Relaxed structures: MgSiO3

One point defect at a time was put into MgSiO3: O vacancy (next to 1 Si); O vacancy (next to 1 Mg and 2 Si). The perfect cell has 30 atoms. Its lattice was held, and the atoms relaxed.

A neutral O vacancy (next to 1 Si) in MgSiO3 (C2/m), 30-atom cell, relaxed in PBEsol (VASP):
29
Lattice="0 1.6016 6.1214 -4.201 -5.3436 -0.001 4.201 -5.3436 -0.001" pbc="T T T"
Mg -0.016 -9.131 1.041
O -1.419 -7.253 0.99
O 1.4 -7.284 1
Mg -1.384 -3.787 1.042
O 0.019 -1.91 0.991
Mg 1.4 -3.789 1.055
O -2.801 -5.045 1.305
O 0.009 -5.041 1.397
O 2.792 -5.041 1.397
Si -2.801 -6.526 2.005
Si 0.013 -6.534 2.037
Si 2.788 -6.534 2.037
O -0.048 -8.176 2.894
O -1.352 -2.833 2.895
O 1.4 -2.804 2.923
O 1.4 -6.321 3.223
O -1.412 -6.237 3.207
O 0.011 -0.893 3.208
Si -2.801 -2.713 4.138
Si 0.004 -2.535 4.11
Si 2.797 -2.535 4.11
O -0.001 -4.045 4.739
O 2.802 -4.045 4.739
Mg 1.4 -5.331 5.049
O -0.051 -7.168 5.134
Mg -1.437 -5.226 5.066
O -1.349 -1.824 5.135
O 1.4 -1.794 5.124
Mg 0.037 0.117 5.067
